Trigonal CsLiAgF6 from first principles

CsLiAgF6 was modelled from NaLiCuF6 (P312) by rearranging the Li and Cu atoms into a pattern of space group P-31c, then replacing Cu by Ag, then replacing Na by Cs.

The geometry is from r2SCAN (VASP, 520 eV cutoff) under symmetry constraints. Values from the machine-learned potential PET-MAD-S 1.6 follow a separate relaxation.

Computing times, on virtual CPUs of a shared AMD EPYC server
Method | k-points | One run
r2SCAN (VASP) | 7×7×3 | 3.2 min on 6 CPUs
mBEEF (VASP) | 7×7×3 | 5.1 min on 4 CPUs
SCAN (VASP) | 7×7×3 | 7.5 min on 4 CPUs
PET-MAD-S 1.6 | n/a | under 1 s on 1 CPU
One run is the wall time to compute the 18-atom cell from scratch, at fixed geometry with those k-points, plus any analysis of its bands, orbitals and charges, which differs between methods.

The cell's proportions changed by 27% as it relaxed. A machine-learned potential finds that this structure, once disturbed, distorts and gains at least 5 meV per atom. The density of states is a broadened average over interpolated bands, and can be 20% or more from the value at the Fermi level itself. The k-mesh alone can make changes of about 3% in the density of states, so its trend here is hardly resolved. A review of the runs doubts the density of states, as the average over energy may be far from the value at the Fermi level itself, and can even change the other way.

The crystal is trigonal (P-31c). Its primitive cell in POSCAR format:
CsLiAgF6
1.0
5.2678 0 0
-2.6339 4.562 0
0 0 13.2083
Li Ag F Cs
2 2 12 2
Direct
0.3333 0.6667 0.25
0.6667 0.3333 0.75
0.3333 0.6667 0.75
0.6667 0.3333 0.25
0.3739 0.0052 0.3346
0.3687 0.9948 0.8346
0.9948 0.3687 0.3346
0.0052 0.3739 0.8346
0.6313 0.6261 0.3346
0.6261 0.6313 0.8346
0.9948 0.6261 0.1654
0.0052 0.6313 0.6654
0.6313 0.0052 0.1654
0.6261 0.9948 0.6654
0.3739 0.3687 0.1654
0.3687 0.3739 0.6654
0 0 0
0 0 0.5

At 0 K, PET-MAD-S 1.6 finds it unstable, with imaginary vibration at the zone centre (down to 175i cm⁻¹).

Property | Method and value
Formation energy (eV/atom) | r2SCAN gives −1.966, PET-MAD-S 1.6 gives −1.968
Volume per atom (Å³) | r2SCAN gives 17.63, PET-MAD-S 1.6 gives 17.83
Density of states within 0.4 eV of E_F (states/eV per atom) | r2SCAN gives 0.60

It has no band gap in r2SCAN, and the states at the Fermi level are mainly F p and Ag d. The hybrid HSE06 in the program VASP has no result, as it failed a test of convergence.